Crystal record: Pt3Li2 (P-3m1)

This crystal was derived from Pt3Ag2 (P-3m1) by replacing Ag by Li.

Method
r2SCAN: meta-GGA DFT (our DFT code), gave the structure
HSE06: hybrid DFT (our DFT code), relaxed for itself

Computing times, on virtual CPUs of a shared AMD EPYC server
Method | k-points | One run
r2SCAN (our DFT code) | 16×16×3 | 39 s on 1 CPU
r2SCAN+SOC (our DFT code) | 16×16×3 | 86 s on 2 CPUs
MS0 (VASP) | 16×16×3 | not given
HSE06 (our DFT code) | 13×13×3 | 43 s on 4 CPUs
One run is the wall time to compute the 5-atom cell from scratch, at fixed geometry with those k-points, plus any analysis of its bands, orbitals and charges, which differs between methods.

The plasma energy is the unscreened one, from the bands' slopes on the Fermi surface, which was sampled on a fine grid of its own, and not on the k-mesh. It is not the plasmon's energy, which is shifted by transitions between bands. Among metals that have been measured, Drude fits to optical data mostly come within 10% of such values for simple and noble metals. They are up to about 40% lower for transition metals and their compounds, and lower still for strongly correlated ones. The mean over directions is a root mean square, and can be far from the value in any one direction: here the values in the basal plane and along c differ by a factor of up to 9.5. In so anisotropic a metal, the value for the direction that conducts least is rough, and can be off twofold or more. Spin-orbit coupling can matter with Pt: in tests on metals with 5d elements, it lowered the plasma energy by 5% typically and 17% at most. The resistivity is only the part that phonons cause in a perfect, ordered crystal, by the Boltzmann equation with harmonic phonons and no thermal expansion. In tests, half of 74 compounds measured 1.1 to 2 times r2SCAN's value, or 1.2 to 2.1 times PBEsol's, in part from their defects. A quarter measured more, carbides often several times as much, and a few about a third less than was computed. Spin-orbit coupling is left out, and can matter with Pt: in tests with Ta, W, Re, Ir and Pt, leaving it out put the resistivity 4 to 36% low. The mean over directions is the inverse of the mean conductivity, and is near a polycrystal's value. HSE06 tends to make a metal's bands too wide and its moments too large, so a GGA is often nearer to measurement.

Structure
data_Pt3Li2
_symmetry_space_group_name_H-M 'P-3m1'
_symmetry_Int_Tables_number 164
_cell_length_a 2.698
_cell_length_b 2.698
_cell_length_c 11.141
_cell_angle_alpha 90
_cell_angle_beta 90
_cell_angle_gamma 120
loop_
_atom_site_label
_atom_site_fract_x
_atom_site_fract_y
_atom_site_fract_z
Li1 0.6667 0.3333 0.1952
Pt1 0 0 0
Pt2 0.3333 0.6667 0.3805

Properties
Formation energy (eV/atom): r2SCAN gives −0.515, HSE06 gives −0.555
Volume per atom (Å³): r2SCAN gives 14.05, HSE06 gives 13.95
Resistivity from phonons at 300 K (mean over directions), in μΩ cm: r2SCAN gives 5.06
Drude plasma energy (mean over directions), in eV: r2SCAN gives 7.56

It has no band gap in r2SCAN, and the states at the Fermi level are mainly Pt d. It has none in HSE06 either. PBEsol in our DFT code disagrees on the resistivity from phonons at 300 K (mean over directions), giving 6.60 μΩ cm.

Stability
At 0 K, r2SCAN finds no imaginary vibration in a supercell of 250 atoms.